Crystal record: LiAg2Al3Te6 (P31m)

LiAg2Al3Te6 was built from AgAlS2 (P3m1) by replacing S by Te, then replacing 33.3% of the Ag by Li in an ordered pattern.

Method
HSE06: hybrid DFT (our DFT code), gave the structure
r2SCAN: meta-GGA DFT (our DFT code), relaxed for itself
PET-OMAD-S: machine-learned potential, relaxed for itself

Computing times, on virtual CPUs of a shared AMD EPYC server
Method | k-points | One run
HSE06 (our DFT code) | 4×4×3 | 2.1 min on 2 CPUs
r2SCAN (our DFT code) | 4×4×3 | 61 s on 1 CPU
LC-ωPBE (VASP) | 2×2×2 | not given
PET-OMAD-S | n/a | under 1 s on 1 CPU
One run is the wall time to compute the 12-atom cell from scratch, at fixed geometry with those k-points, plus any analysis of its bands, orbitals and charges, which differs between methods. Semilocal runs correct the energies, forces and stresses of LC-ωPBE (VASP) for a coarse k-mesh, and a single run's time leaves them out.

Spin-orbit coupling is left out of the properties listed below, though the crystal holds Te.

Structure
The crystal is trigonal (P31m). Its primitive cell in fractional coordinates:
a, b, c = 7.022, 7.022, 7.519 Å; α, β, γ = 90°, 90°, 60°
Al 0 0.6693 0.5397
Al 0.3307 0 0.5397
Al 0.6693 0.3307 0.5397
Te 0 0 0.3457
Te 0.3333 0.3333 0.3511
Te 0.6667 0.6667 0.3511
Te 0.3351 0.6649 0.7598
Te 0.6649 0 0.7598
Te 0 0.3351 0.7598
Li 0 0 0.9765
Ag 0.3333 0.3333 0.9911
Ag 0.6667 0.6667 0.9911

Properties
Property | Method and value
Band gap (eV) | HSE06 gives 0.77, r2SCAN gives 0.50
Formation energy (eV/atom) | HSE06 gives −0.478, r2SCAN gives −0.433, PET-OMAD-S gives −0.332
Volume per atom (Å³) | HSE06 gives 26.76, r2SCAN gives 26.94, PET-OMAD-S gives 26.17
Bulk modulus (GPa) | PET-OMAD-S gives 48

In HSE06 the gap is indirect. LC-ωPBE typically makes a semiconductor's gap 4.5 eV too wide. The hybrid LC-ωPBE in the program VASP disagrees on the band gap, giving 5.14 eV. vdW-DF3-opt1 typically makes a semiconductor's gap 1.2 eV too narrow. VdW-DF3-opt1 in the program Quantum ESPRESSO disagrees on the band gap, giving 0.08 eV. LAK in the program VASP has no result, as its relaxation didn't settle in 14 steps.

Stability
At 0 K, HSE06 finds no imaginary vibration at the zone centre.